Relaxed structures: RuCo3Ni4Ge4

In RuCo3Ni4Ge4, every Co atom was replaced by Ti, Ir or Pt. Each began in the structure of RuCo3Ni4Ge4, and the atoms and the lattice relaxed within its symmetry.

RuCo3Ni4Ge4 (P3m1), spin-polarized, unstable to distortion according to a learned potential, relaxed in PBEsol (VASP):
{"group": "P3m1", "cell": {"a": 4.012, "c": 10.027}, "sites": [["Co", "1a", 0, 0, 0.5012], ["Co", "1c", "2/3", "1/3", 0.1405], ["Co", "1c", "2/3", "1/3", 0.6392], ["Ge", "1b", "1/3", "2/3", 0.1069], ["Ge", "1b", "1/3", "2/3", 0.6155], ["Ge", "1c", "2/3", "1/3", 0.4012], ["Ge", "1c", "2/3", "1/3", 0.884], ["Ni", "1a", 0, 0, 0.2434], ["Ni", "1a", 0, 0, 0.7509], ["Ni", "1a", 0, 0, 0.9996], ["Ni", "1b", "1/3", "2/3", 0.8659], ["Ru", "1b", "1/3", "2/3", 0.3516]]}

RuPt3Ni4Ge4 (P3m1), relaxed in r2SCAN (VASP) (doubtful: it relaxed to a cell whose proportions differ from the given one's by over 8%):
{"group": "P3m1", "cell": {"a": 4.005, "c": 12.276}, "sites": [["Ge", "1b", "1/3", "2/3", 0.1562], ["Ge", "1b", "1/3", "2/3", 0.6794], ["Ge", "1c", "2/3", "1/3", 0.4005], ["Ge", "1c", "2/3", "1/3", 0.8931], ["Ni", "1a", 0, 0, 0.217], ["Ni", "1a", 0, 0, 0.7621], ["Ni", "1a", 0, 0, 0.972], ["Ni", "1b", "1/3", "2/3", 0.868], ["Pt", "1a", 0, 0, 0.4888], ["Pt", "1c", "2/3", "1/3", 0.0934], ["Pt", "1c", "2/3", "1/3", 0.6187], ["Ru", "1b", "1/3", "2/3", 0.3509]]}

RuIr3Ni4Ge4 (P3m1), held on the lattice of RuCo3Ni4Ge4, relaxed in PBEsol (VASP):
{"group": "P3m1", "cell": {"a": 4.012, "c": 10.027}, "sites": [["Ge", "1b", "1/3", "2/3", 0.0901], ["Ge", "1b", "1/3", "2/3", 0.6113], ["Ge", "1c", "2/3", "1/3", 0.3959], ["Ge", "1c", "2/3", "1/3", 0.8948], ["Ir", "1a", 0, 0, 0.4981], ["Ir", "1c", "2/3", "1/3", 0.1457], ["Ir", "1c", "2/3", "1/3", 0.6515], ["Ni", "1a", 0, 0, 0.0031], ["Ni", "1a", 0, 0, 0.2438], ["Ni", "1a", 0, 0, 0.7668], ["Ni", "1b", "1/3", "2/3", 0.8574], ["Ru", "1b", "1/3", "2/3", 0.3415]]}
